Monoclinic LuAg2FeO4 from first principles

The starting structure is that of LuAgO2 (R-3m), with half of the Lu replaced by Fe in one ordered arrangement.

Method
The geometry is from PBE (VASP, 520 eV cutoff) under symmetry constraints. Single-point runs followed with r2SCAN (VASP). Values from the machine-learned potential SevenNet-0 follow a separate relaxation.

Computing times, on virtual CPUs of a shared server
Method | k-points | One run
PBE (VASP) | 10×6×10 | 4.3 min on 8 CPUs
r2SCAN (VASP) | 10×6×10 | 6.9 min on 12 CPUs
SevenNet-0 | n/a | under 1 s on 1 CPU
One run is the wall time to compute the 8-atom cell from scratch, at fixed geometry with those k-points, plus any analysis of its bands, orbitals and charges, which differs between methods.

PBE (VASP): With the Lu_3 pseudopotential, Lu's bonds to O and F come out up to about 1% shorter than in all-electron runs with the same functional, and volumes up to 4% smaller. The spins were started parallel, and another order may lie lower.

Structure
The crystal is monoclinic (C2/m). Its primitive cell in JSON:
{"lattice_angstrom": [[0.0, 3.2691, 0.0], [-0.8564, 0.0, 5.5027], [6.3243, -1.6345, 0.0628]], "species": ["O", "O", "O", "O", "Fe", "Ag", "Ag", "Lu"], "fractional": [[0.0834, 0.2113, 0.1667], [0.9166, 0.7887, 0.8333], [0.5836, 0.6778, 0.1673], [0.4164, 0.3222, 0.8327], [0.0, 0.5, 0.0], [0.7497, 0.7385, 0.4993], [0.2503, 0.2615, 0.5007], [0.5, 0.0, 0.0]]}

Stability
At 0 K, SevenNet-0 finds no imaginary vibration in a supercell of 16 atoms.

Properties
Property | Method and value
Band gap (eV) | PBE gives 0.23, r2SCAN gives 0.93
Formation energy (eV/atom) | PBE gives −1.557
Spin moment per atom (μB) | PBE gives 0.62, r2SCAN gives 0.63
Volume per atom (Å³) | PBE gives 14.24, SevenNet-0 gives 14.35
Bulk modulus (GPa) | SevenNet-0 gives 117
Harmonic-mean electron mass (m_e) | r2SCAN gives 1.309

The PBE gap is so narrow that the bands may be crossed or inverted. In Quantum ESPRESSO, PBE gives a band gap of 0.43 eV.